Relaxed structures: WMo3Ge4Si4

In WMo3Ge4Si4, one Si atom in 8 (next to 3 Ge, 3 Mo, 2 Si and 2 W) was replaced by Ga, As or Bi. All runs used one cell of 24 atoms, in which the atoms and the lattice relaxed.

WMo3Ge4Si4 (P4mm), relaxed in PBE (VASP):
{"group": "P4mm", "cell": {"a": 4.641, "c": 8.087}, "sites": [["Ge", "1a", 0, 0, 0.3384], ["Ge", "1a", 0, 0, 0.6678], ["Ge", "2c", 0, 0.5, 0.1614], ["Mo", "1b", 0.5, 0.5, 0.9915], ["Mo", "2c", 0, 0.5, 0.5029], ["Si", "1b", 0.5, 0.5, 0.3462], ["Si", "1b", 0.5, 0.5, 0.6655], ["Si", "2c", 0, 0.5, 0.834], ["W", "1a", 0, 0, 0.9941]]}

Ga substituting for Si (next to 3 Ge, 3 Mo, 2 Si and 2 W) in WMo3Ge4Si4 (P4mm), 1 in 8, relaxed in PBE (VASP):
24
Lattice="4.6444 4.6458 0 4.6444 -4.6458 0 -4.6444 0 -8.1326" pbc="T T T"
W 0 0.04 -8.105
Mo -2.29 2.323 -8.092
Mo 2.29 2.323 -8.092
W 0 4.606 -8.105
Si -2.322 0 -6.794
Si 2.322 0 -6.794
Si 0 2.323 -6.781
Ga 0 -2.323 -6.746
Si 2.328 -2.323 -5.407
Ge 0 0 -5.433
Ge 4.644 0 -5.433
Si 2.316 2.323 -5.407
Mo -2.322 0 -4.094
Mo 2.322 0 -4.094
Mo 0 2.323 -4.08
Mo 4.644 2.323 -4.049
Si 2.321 -2.323 -2.805
Si 2.323 2.323 -2.805
Ge 0 0.004 -2.748
Ge 4.644 -0.004 -2.748
Ge 4.644 -2.323 -1.279
Ge 2.322 0 -1.32
Ge 6.967 0 -1.32
Ge 4.644 2.323 -1.325

As substituting for Si (next to 3 Ge, 3 Mo, 2 Si and 2 W) in WMo3Ge4Si4 (P4mm), 1 in 8, relaxed in PBE (VASP):
24
Lattice="4.6529 4.6538 0 4.6529 -4.6538 0 -4.6529 0 -8.127" pbc="T T T"
Mo 2.336 -2.327 -8.06
W 0 0.004 -8.077
W 4.653 -0.004 -8.077
Mo 2.317 2.327 -8.06
As 0 -2.327 -6.779
Si -2.326 0 -6.775
Si 2.326 0 -6.775
Si 0 2.327 -6.798
Si 2.381 -2.327 -5.388
Ge 0 0.048 -5.409
Ge 4.653 -0.048 -5.409
Si 2.272 2.327 -5.388
Mo 0 -2.327 -4.079
Mo -2.326 0 -4.093
Mo 2.326 0 -4.093
Mo 0 2.327 -4.077
Si 2.313 -2.327 -2.812
Si 2.34 2.327 -2.812
Ge 0 -0.014 -2.748
Ge 4.653 0.014 -2.748
Ge 4.653 -2.327 -1.367
Ge 2.326 0 -1.315
Ge 6.979 0 -1.315
Ge 4.653 2.327 -1.325

Bi substituting for Si (next to 3 Ge, 3 Mo, 2 Si and 2 W) in WMo3Ge4Si4 (P4mm), 1 in 8, relaxed in PBE (VASP):
24
Lattice="4.6957 4.7068 0 4.6957 -4.7068 0 -4.6957 0 -8.2143" pbc="T T T"
W 0 0.073 -8.203
Mo -2.281 2.353 -8.2
Mo 2.281 2.353 -8.2
W 0 4.633 -8.203
Si -2.348 0 -6.879
Si 2.348 0 -6.879
Si 0 2.353 -6.903
Bi 0 -2.353 -6.799
Si 2.472 -2.353 -5.402
Ge 4.696 -0.123 -5.442
Ge 0 0.123 -5.442
Si 2.224 2.353 -5.402
Mo 4.696 -2.353 -4.089
Mo -2.348 0 -4.145
Mo 2.348 0 -4.145
Mo 4.696 2.353 -4.036
Si 2.32 -2.353 -2.821
Ge 0 -0.025 -2.77
Ge 4.696 0.025 -2.77
Si 2.376 2.353 -2.821
Ge 4.696 -2.353 -1.41
Ge 4.696 2.353 -1.359
Ge 2.348 0 -1.34
Ge 7.044 0 -1.34
